Relaxed structures: YAl3

One point defect at a time was put into YAl3: Al vacancy; Y vacancy; Al-on-Y antisite. The perfect cell has 24 atoms. Its lattice was held, and the atoms relaxed.

A neutral Al vacancy in YAl3 (P63/mmc), 24-atom cell, relaxed in PBEsol (VASP):
23
Lattice="-6.2304 0 -4.5652 3.1152 5.3957 -4.5652 3.1152 -5.3957 -4.5652" pbc="T T T"
Al -0.009 -1.621 -10.268
Al -1.387 0.799 -10.307
Al 1.354 0.785 -10.302
Y 0.036 -3.608 -7.968
Al -1.362 -0.778 -8.009
Al 1.399 -0.799 -7.994
Al 4.814 -0.776 -7.974
Al -0.008 1.607 -8.002
Y -3.115 1.831 -7.989
Y 3.079 1.788 -8.01
Al -1.699 4.62 -8.004
Y -3.104 -1.824 -5.754
Al 1.761 -4.611 -5.676
Y 3.104 -1.824 -5.659
Al 0 -1.579 -5.707
Al -4.844 0.799 -5.672
Al -1.381 0.801 -5.704
Al 1.381 0.801 -5.709
Y 0 3.587 -5.707
Al 3.124 3.775 -5.71
Al -1.399 -0.799 -3.419
Al 1.362 -0.778 -3.404
Al 0.008 1.607 -3.411

A neutral Y vacancy in YAl3 (P63/mmc), 24-atom cell, relaxed in PBEsol (VASP):
{"group": "R32", "cell": {"a": 10.791, "c": 13.696}, "sites": [["Al", "9d", 0, 0.526, 0], ["Al", "9e", 0, 0.8004, 0.5], ["Al", "18f", 0.005, 0.8382, 0.838], ["Al", "18f", 0.0102, 0.5202, 0.665], ["Y", "6c", 0, 0, 0.3441], ["Y", "9e", 0, 0.3264, 0.5]]}

A neutral Al-on-Y antisite in YAl3 (P63/mmc), 24-atom cell, relaxed in PBEsol (VASP):
24
Lattice="-6.2304 0 -4.5652 3.1152 5.3957 -4.5652 3.1152 -5.3957 -4.5652" pbc="T T T"
Al -0.009 -1.518 -10.274
Al -1.388 0.887 -10.255
Al 1.37 0.887 -10.292
Al -3.07 -3.576 -7.959
Y 0.063 -3.556 -7.99
Al -1.612 -0.863 -7.959
Al 1.209 -0.703 -7.991
Al 5.004 -0.703 -7.991
Y 3.106 1.716 -7.991
Y -3.196 1.84 -7.992
Al -0.063 1.819 -8.023
Al -1.521 4.533 -8.024
Y 3.106 -1.798 -5.898
Al 1.793 -4.637 -5.708
Al -3.124 -1.799 -5.709
Al -0.088 -1.638 -5.69
Al -4.78 0.751 -5.69
Al -1.468 0.751 -5.727
Al 1.305 0.759 -5.709
Al 3.186 3.758 -5.728
Y -0.009 3.597 -5.519
Al -1.558 -0.957 -3.458
Al 1.54 -0.957 -3.394
Al -0.009 1.407 -3.426
